Relaxed structures: BaSrTi2O6

In BaSrTi2O6, one O atom in 18 (6-fold site) was replaced by N or F. All runs used one cell of 30 atoms, in which the atoms and the lattice relaxed.

N substituting for O (6-fold site) in BaSrTi2O6 (I4mm), 1 in 18, spin-polarized, relaxed in PBEsol (Quantum ESPRESSO):
30
Lattice="-3.9354 3.9354 0 -3.9319 -3.9319 0 0.0018 -3.9337 11.9454" pbc="T T T"
O -3.943 -1.965 0.248
O -5.9 -0.008 0.248
O -1.967 0.011 0.248
O -3.924 1.968 0.248
Ti -3.932 -3.932 0.321
Ti -3.934 0.002 0.343
O -3.934 0.002 2.224
N -3.932 -3.932 2.262
Ba -5.9 -1.964 2.301
Sr -1.966 -1.966 2.332
Ti -3.932 -3.932 4.333
O -3.93 -1.961 4.252
O -5.896 0.006 4.252
Ti -3.934 0.002 4.346
O -1.971 -0.002 4.252
O -3.938 1.964 4.252
O -3.934 0.002 6.214
O -3.932 -3.932 6.252
Sr -5.9 -1.964 6.324
Ba -1.966 -1.966 6.287
O -3.924 -5.9 8.221
O -5.9 -3.924 8.221
O -1.963 -3.94 8.221
O -3.94 -1.963 8.221
Ti -3.932 -3.932 8.299
Ti -3.934 0.002 8.315
O -3.932 -3.932 10.201
O -3.934 0.002 10.178
Ba -5.9 -1.964 10.252
Sr -1.966 -1.966 10.28

F substituting for O (6-fold site) in BaSrTi2O6 (I4mm), 1 in 18, relaxed in PBEsol (Quantum ESPRESSO):
30
Lattice="-3.9302 3.9302 0 -3.9375 -3.9375 0 -0.0036 -3.9338 11.9327" pbc="T T T"
Ti -3.937 -3.937 0.121
O -3.932 -1.986 0.309
O -5.916 -0.002 0.309
Ti -3.934 -0.004 0.313
O -1.952 -0.005 0.309
O -3.935 1.978 0.309
F -3.937 -3.937 2.276
Ba -5.903 -1.972 2.275
Sr -1.969 -1.969 2.275
O -3.934 -0.004 2.276
O -3.932 -1.986 4.242
O -5.916 -0.002 4.242
Ti -3.934 -0.004 4.236
O -1.952 -0.005 4.242
O -3.935 1.978 4.242
Ti -3.937 -3.937 4.43
O -3.934 -0.004 6.233
O -3.937 -3.937 6.264
Sr -5.903 -1.972 6.287
Ba -1.969 -1.969 6.263
O -3.939 -5.904 8.242
O -5.904 -3.939 8.242
O -1.971 -3.936 8.242
O -3.936 -1.971 8.242
Ti -3.934 -0.004 8.168
Ti -3.937 -3.937 8.315
Ba -5.903 -1.972 10.22
Sr -1.969 -1.969 10.195
O -3.934 -0.004 10.219
O -3.937 -3.937 10.25
